Crystal record: ZnGaSn (Fmmm)

This crystal was modelled from CuGaSn (Fmmm) by replacing Cu by Zn.

Structure relaxed by r2SCAN in a DFT program. Relaxed separately: the hybrid HSE06.

Computing times, on virtual CPUs of a shared AMD EPYC server
Method | k-points | One run
r2SCAN | 10×10×10 | 78 s on 1 CPU
r2SCAN (second run) | 10×10×10 | 46 s on 1 CPU
HSE06 | 8×8×8 | 44 s on 8 CPUs
One run is the wall time to compute the 6-atom cell from scratch, at fixed geometry with those k-points, plus any analysis of its bands, orbitals and charges, which differs between methods.

The plasma energy is the unscreened one, from the bands' slopes on the Fermi surface, which was sampled on a fine grid of its own, and not on the k-mesh. It is not the plasmon's energy, which is shifted by transitions between bands. Among metals that have been measured, Drude fits to optical data mostly come within 10% of such values for simple and noble metals. They are up to about 40% lower for transition metals and their compounds, and lower still for strongly correlated ones. The mean over directions is a root mean square. The product ρλ of resistivity and mean free path follows from the Fermi surface alone, which was sampled on a fine grid of its own, and not on the k-mesh. It assumes one mean free path λ for all electrons, and gives neither ρ nor λ by itself. The smaller it is, the less resistivity a thin film's or wire's surfaces add. As a guide to real films it is rough: among metals that have been measured, fits to resistivity against thickness match it for some, and are larger for most, at times tenfold. The mean over directions is a harmonic one. HSE06 tends to make a metal's bands too wide and its moments too large, so a GGA is often nearer to measurement.

data_ZnGaSn
_symmetry_space_group_name_H-M 'Fmmm'
_symmetry_Int_Tables_number 69
_cell_length_a 5.12
_cell_length_b 9.459
_cell_length_c 10.174
_cell_angle_alpha 90
_cell_angle_beta 90
_cell_angle_gamma 90
loop_
_atom_site_label
_atom_site_fract_x
_atom_site_fract_y
_atom_site_fract_z
Zn1 0.25 0.25 0.25
Ga1 0 0.1606 0
Sn1 0 0 0.3522

Formation energy (eV/atom): r2SCAN gives 0.192, HSE06 gives 0.129
Volume per atom (Å³): r2SCAN gives 20.53, HSE06 gives 21.00
Drude plasma energy (mean over directions), in eV: r2SCAN gives 9.29
Resistivity times mean free path, ρλ (mean over directions), in 10⁻¹⁶ Ω m²: r2SCAN gives 7.93

It has no band gap in r2SCAN, and the states at the Fermi level are mainly Ga p and Sn p. It has none in HSE06 either.

At 0 K, PBEsol in a DFT program finds an imaginary vibration in a supercell of 48 atoms, which may only come from too few k-points. In r2SCAN it is unstable against its elements.